Relaxed structures: AlB2N2As

In AlB2N2As, every As atom was replaced by P or Sb. Each began in the structure of AlB2N2As, and the atoms and the lattice relaxed within its symmetry.

AlB2N2As (P3m1), unstable to distortion according to a learned potential, relaxed in PBEsol (VASP):
{"group": "P3m1", "cell": {"a": 3.046, "c": 7.477}, "sites": [["Al", "1a", 0, 0, 0.6601], ["As", "1b", "1/3", "2/3", 0.2523], ["B", "1b", "1/3", "2/3", 0.9776], ["B", "1c", "2/3", "1/3", 0.3681], ["N", "1a", 0, 0, 0.9149], ["N", "1c", "2/3", "1/3", 0.577]]}

AlB2N2As (P3m1), unstable to distortion according to a learned potential, relaxed in BLYP (Quantum ESPRESSO):
{"group": "P3m1", "cell": {"a": 3.112, "c": 7.574}, "sites": [["Al", "1a", 0, 0, 0.6595], ["As", "1b", "1/3", "2/3", 0.2542], ["B", "1b", "1/3", "2/3", 0.9797], ["B", "1c", "2/3", "1/3", 0.3665], ["N", "1a", 0, 0, 0.9132], ["N", "1c", "2/3", "1/3", 0.5769]]}

AlB2N2As (P3m1), unstable to distortion according to a learned potential, relaxed in rSCAN (VASP):
{"group": "P3m1", "cell": {"a": 3.053, "c": 7.453}, "sites": [["Al", "1a", 0, 0, 0.6594], ["As", "1b", "1/3", "2/3", 0.2535], ["B", "1b", "1/3", "2/3", 0.9789], ["B", "1c", "2/3", "1/3", 0.3668], ["N", "1a", 0, 0, 0.9136], ["N", "1c", "2/3", "1/3", 0.5779]]}

AlB2N2P (P3m1), unstable to distortion according to a learned potential, relaxed in r2SCAN (VASP):
{"group": "P3m1", "cell": {"a": 2.987, "c": 7.315}, "sites": [["Al", "1a", 0, 0, 0.6605], ["B", "1b", "1/3", "2/3", 0.9868], ["B", "1c", "2/3", "1/3", 0.3564], ["N", "1a", 0, 0, 0.9196], ["N", "1c", "2/3", "1/3", 0.5735], ["P", "1b", "1/3", "2/3", 0.2532]]}

AlB2N2P (P3m1), unstable to distortion according to a learned potential, relaxed in BLYP (Quantum ESPRESSO):
{"group": "P3m1", "cell": {"a": 3.034, "c": 7.411}, "sites": [["Al", "1a", 0, 0, 0.6604], ["B", "1b", "1/3", "2/3", 0.9883], ["B", "1c", "2/3", "1/3", 0.3555], ["N", "1a", 0, 0, 0.9197], ["N", "1c", "2/3", "1/3", 0.5724], ["P", "1b", "1/3", "2/3", 0.2537]]}

AlB2N2Sb (P3m1), unstable to distortion according to a learned potential, relaxed in PBEsol (VASP):
{"group": "P3m1", "cell": {"a": 3.135, "c": 7.931}, "sites": [["Al", "1a", 0, 0, 0.6633], ["B", "1b", "1/3", "2/3", 0.9542], ["B", "1c", "2/3", "1/3", 0.3956], ["N", "1a", 0, 0, 0.9033], ["N", "1c", "2/3", "1/3", 0.5871], ["Sb", "1b", "1/3", "2/3", 0.2465]]}

AlB2N2Sb (P3m1), unstable to distortion according to a learned potential, relaxed in BLYP (Quantum ESPRESSO):
{"group": "P3m1", "cell": {"a": 3.246, "c": 7.96}, "sites": [["Al", "1a", 0, 0, 0.6625], ["B", "1b", "1/3", "2/3", 0.9592], ["B", "1c", "2/3", "1/3", 0.3899], ["N", "1a", 0, 0, 0.902], ["N", "1c", "2/3", "1/3", 0.5853], ["Sb", "1b", "1/3", "2/3", 0.2511]]}

AlB2N2Sb (P3m1), unstable to distortion according to a learned potential, relaxed in rSCAN (VASP):
{"group": "P3m1", "cell": {"a": 3.158, "c": 7.894}, "sites": [["Al", "1a", 0, 0, 0.6627], ["B", "1b", "1/3", "2/3", 0.9557], ["B", "1c", "2/3", "1/3", 0.394], ["N", "1a", 0, 0, 0.9018], ["N", "1c", "2/3", "1/3", 0.5875], ["Sb", "1b", "1/3", "2/3", 0.2484]]}

AlB2N2Sb (P3m1), held on the lattice of AlB2N2As, relaxed in r2SCAN (VASP):
{"group": "P3m1", "cell": {"a": 3.056, "c": 7.461}, "sites": [["Al", "1a", 0, 0, 0.6616], ["B", "1b", "1/3", "2/3", 0.9522], ["B", "1c", "2/3", "1/3", 0.3938], ["N", "1a", 0, 0, 0.9057], ["N", "1c", "2/3", "1/3", 0.5928], ["Sb", "1b", "1/3", "2/3", 0.2438]]}

AlB2N2Sb (P3m1), held on the lattice of AlB2N2As, relaxed in PBEsol (VASP):
{"group": "P3m1", "cell": {"a": 3.046, "c": 7.477}, "sites": [["Al", "1a", 0, 0, 0.6622], ["B", "1b", "1/3", "2/3", 0.9507], ["B", "1c", "2/3", "1/3", 0.3949], ["N", "1a", 0, 0, 0.9071], ["N", "1c", "2/3", "1/3", 0.5926], ["Sb", "1b", "1/3", "2/3", 0.2425]]}

AlB2N2Sb (P3m1), held on the lattice of AlB2N2As, relaxed in BLYP (Quantum ESPRESSO):
{"group": "P3m1", "cell": {"a": 3.112, "c": 7.574}, "sites": [["Al", "1a", 0, 0, 0.6624], ["B", "1b", "1/3", "2/3", 0.9556], ["B", "1c", "2/3", "1/3", 0.3909], ["N", "1a", 0, 0, 0.9058], ["N", "1c", "2/3", "1/3", 0.5898], ["Sb", "1b", "1/3", "2/3", 0.2456]]}
